Relaxed structures: SrCu2SnSb2

In SrCu2SnSb2, every Sn atom was replaced by Ge, Cd or Pb. Each began in the structure of SrCu2SnSb2, and the atoms and the lattice relaxed within its symmetry.

SrCu2SnSb2 (P-3m1), relaxed in PBEsol (our DFT code):
{"group": "P-3m1", "cell": {"a": 4.444, "c": 8.387}, "sites": [["Cu", "2d", "1/3", "2/3", 0.2785], ["Sb", "2d", "1/3", "2/3", 0.744], ["Sn", "1b", 0, 0, 0.5], ["Sr", "1a", 0, 0, 0]]}

SrCu2SnSb2 (P-3m1), relaxed in LDA (VASP):
{"group": "P-3m1", "cell": {"a": 4.402, "c": 8.315}, "sites": [["Cu", "2d", "1/3", "2/3", 0.2769], ["Sb", "2d", "1/3", "2/3", 0.7453], ["Sn", "1b", 0, 0, 0.5], ["Sr", "1a", 0, 0, 0]]}

SrCu2SnSb2 (P-3m1), relaxed in r2SCAN+SOC (our DFT code):
{"group": "P-3m1", "cell": {"a": 4.473, "c": 8.597}, "sites": [["Cu", "2d", "1/3", "2/3", 0.2767], ["Sb", "2d", "1/3", "2/3", 0.7439], ["Sn", "1b", 0, 0, 0.5], ["Sr", "1a", 0, 0, 0]]}

SrCu2SnSb2 (P-3m1), relaxed in MS-PBEl (VASP):
{"group": "P-3m1", "cell": {"a": 4.469, "c": 8.573}, "sites": [["Cu", "2d", "1/3", "2/3", 0.281], ["Sb", "2d", "1/3", "2/3", 0.7388], ["Sn", "1b", 0, 0, 0.5], ["Sr", "1a", 0, 0, 0]]}

SrCu2SnSb2 (P-3m1), relaxed in HSE06 (our DFT code):
{"group": "P-3m1", "cell": {"a": 4.526, "c": 8.441}, "sites": [["Cu", "2d", "1/3", "2/3", 0.2783], ["Sb", "2d", "1/3", "2/3", 0.7413], ["Sn", "1b", 0, 0, 0.5], ["Sr", "1a", 0, 0, 0]]}

SrCu2GeSb2 (P-3m1), relaxed in PBEsol (our DFT code):
{"group": "P-3m1", "cell": {"a": 4.508, "c": 7.441}, "sites": [["Cu", "2d", "1/3", "2/3", 0.3482], ["Ge", "1b", 0, 0, 0.5], ["Sb", "2d", "1/3", "2/3", 0.7293], ["Sr", "1a", 0, 0, 0]]}

SrCu2GeSb2 (P-3m1), relaxed in LDA (VASP):
{"group": "P-3m1", "cell": {"a": 4.472, "c": 7.35}, "sites": [["Cu", "2d", "1/3", "2/3", 0.3473], ["Ge", "1b", 0, 0, 0.5], ["Sb", "2d", "1/3", "2/3", 0.7303], ["Sr", "1a", 0, 0, 0]]}

SrCu2GeSb2 (P-3m1), relaxed in r2SCAN+SOC (our DFT code):
{"group": "P-3m1", "cell": {"a": 4.527, "c": 7.67}, "sites": [["Cu", "2d", "1/3", "2/3", 0.3488], ["Ge", "1b", 0, 0, 0.5], ["Sb", "2d", "1/3", "2/3", 0.7289], ["Sr", "1a", 0, 0, 0]]}

SrCu2GeSb2 (P-3m1), relaxed in MS-PBEl (VASP):
{"group": "P-3m1", "cell": {"a": 4.533, "c": 7.607}, "sites": [["Cu", "2d", "1/3", "2/3", 0.3486], ["Ge", "1b", 0, 0, 0.5], ["Sb", "2d", "1/3", "2/3", 0.7231], ["Sr", "1a", 0, 0, 0]]}

SrCu2GeSb2 (P-3m1), relaxed in HSE06 (our DFT code):
{"group": "P-3m1", "cell": {"a": 4.553, "c": 7.671}, "sites": [["Cu", "2d", "1/3", "2/3", 0.3439], ["Ge", "1b", 0, 0, 0.5], ["Sb", "2d", "1/3", "2/3", 0.7286], ["Sr", "1a", 0, 0, 0]]}

SrCu2CdSb2 (P-3m1), unstable to distortion according to a learned potential, relaxed in PBEsol (our DFT code):
{"group": "P-3m1", "cell": {"a": 4.424, "c": 7.771}, "sites": [["Cd", "1b", 0, 0, 0.5], ["Cu", "2d", "1/3", "2/3", 0.3494], ["Sb", "2d", "1/3", "2/3", 0.7378], ["Sr", "1a", 0, 0, 0]]}

SrCu2CdSb2 (P-3m1), unstable to distortion according to a learned potential, relaxed in LDA (VASP):
{"group": "P-3m1", "cell": {"a": 4.383, "c": 7.69}, "sites": [["Cd", "1b", 0, 0, 0.5], ["Cu", "2d", "1/3", "2/3", 0.3496], ["Sb", "2d", "1/3", "2/3", 0.7388], ["Sr", "1a", 0, 0, 0]]}

SrCu2CdSb2 (P-3m1), unstable to distortion according to a learned potential, relaxed in r2SCAN+SOC (our DFT code):
{"group": "P-3m1", "cell": {"a": 4.453, "c": 7.975}, "sites": [["Cd", "1b", 0, 0, 0.5], ["Cu", "2d", "1/3", "2/3", 0.3421], ["Sb", "2d", "1/3", "2/3", 0.7363], ["Sr", "1a", 0, 0, 0]]}

SrCu2CdSb2 (P-3m1), unstable to distortion according to a learned potential, relaxed in HSE06 (our DFT code):
{"group": "P-3m1", "cell": {"a": 4.485, "c": 7.932}, "sites": [["Cd", "1b", 0, 0, 0.5], ["Cu", "2d", "1/3", "2/3", 0.3443], ["Sb", "2d", "1/3", "2/3", 0.7367], ["Sr", "1a", 0, 0, 0]]}

SrCu2PbSb2 (P-3m1), relaxed in PBEsol (our DFT code):
{"group": "P-3m1", "cell": {"a": 4.437, "c": 8.634}, "sites": [["Cu", "2d", "1/3", "2/3", 0.2657], ["Pb", "1b", 0, 0, 0.5], ["Sb", "2d", "1/3", "2/3", 0.7499], ["Sr", "1a", 0, 0, 0]]}

SrCu2PbSb2 (P-3m1), relaxed in LDA (VASP):
{"group": "P-3m1", "cell": {"a": 4.399, "c": 8.534}, "sites": [["Cu", "2d", "1/3", "2/3", 0.2654], ["Pb", "1b", 0, 0, 0.5], ["Sb", "2d", "1/3", "2/3", 0.7507], ["Sr", "1a", 0, 0, 0]]}

SrCu2PbSb2 (P-3m1), relaxed in r2SCAN+SOC (our DFT code):
{"group": "P-3m1", "cell": {"a": 4.473, "c": 8.817}, "sites": [["Cu", "2d", "1/3", "2/3", 0.2637], ["Pb", "1b", 0, 0, 0.5], ["Sb", "2d", "1/3", "2/3", 0.7497], ["Sr", "1a", 0, 0, 0]]}

SrCu2PbSb2 (P-3m1), relaxed in MS-PBEl (VASP):
{"group": "P-3m1", "cell": {"a": 4.459, "c": 8.837}, "sites": [["Cu", "2d", "1/3", "2/3", 0.2686], ["Pb", "1b", 0, 0, 0.5], ["Sb", "2d", "1/3", "2/3", 0.7452], ["Sr", "1a", 0, 0, 0]]}

SrCu2PbSb2 (P-3m1), relaxed in HSE06 (our DFT code):
{"group": "P-3m1", "cell": {"a": 4.521, "c": 8.679}, "sites": [["Cu", "2d", "1/3", "2/3", 0.2656], ["Pb", "1b", 0, 0, 0.5], ["Sb", "2d", "1/3", "2/3", 0.7477], ["Sr", "1a", 0, 0, 0]]}

SrCu2GeSb2 (P-3m1), held on the lattice of SrCu2SnSb2, relaxed in r2SCAN (our DFT code):
{"group": "P-3m1", "cell": {"a": 4.473, "c": 8.6}, "sites": [["Cu", "2d", "1/3", "2/3", 0.3099], ["Ge", "1b", 0, 0, 0.5], ["Sb", "2d", "1/3", "2/3", 0.7302], ["Sr", "1a", 0, 0, 0]]}

SrCu2GeSb2 (P-3m1), held on the lattice of SrCu2SnSb2, relaxed in PBEsol (our DFT code):
{"group": "P-3m1", "cell": {"a": 4.443, "c": 8.388}, "sites": [["Cu", "2d", "1/3", "2/3", 0.3224], ["Ge", "1b", 0, 0, 0.5], ["Sb", "2d", "1/3", "2/3", 0.7277], ["Sr", "1a", 0, 0, 0]]}

SrCu2GeSb2 (P-3m1), held on the lattice of SrCu2SnSb2, relaxed in LDA (VASP):
{"group": "P-3m1", "cell": {"a": 4.402, "c": 8.314}, "sites": [["Cu", "2d", "1/3", "2/3", 0.3188], ["Ge", "1b", 0, 0, 0.5], ["Sb", "2d", "1/3", "2/3", 0.7293], ["Sr", "1a", 0, 0, 0]]}

SrCu2GeSb2 (P-3m1), held on the lattice of SrCu2SnSb2, relaxed in r2SCAN+SOC (our DFT code):
{"group": "P-3m1", "cell": {"a": 4.473, "c": 8.597}, "sites": [["Cu", "2d", "1/3", "2/3", 0.3102], ["Ge", "1b", 0, 0, 0.5], ["Sb", "2d", "1/3", "2/3", 0.7303], ["Sr", "1a", 0, 0, 0]]}

SrCu2GeSb2 (P-3m1), held on the lattice of SrCu2SnSb2, relaxed in HSE06 (our DFT code):
{"group": "P-3m1", "cell": {"a": 4.527, "c": 8.439}, "sites": [["Cu", "2d", "1/3", "2/3", 0.3183], ["Ge", "1b", 0, 0, 0.5], ["Sb", "2d", "1/3", "2/3", 0.7261], ["Sr", "1a", 0, 0, 0]]}
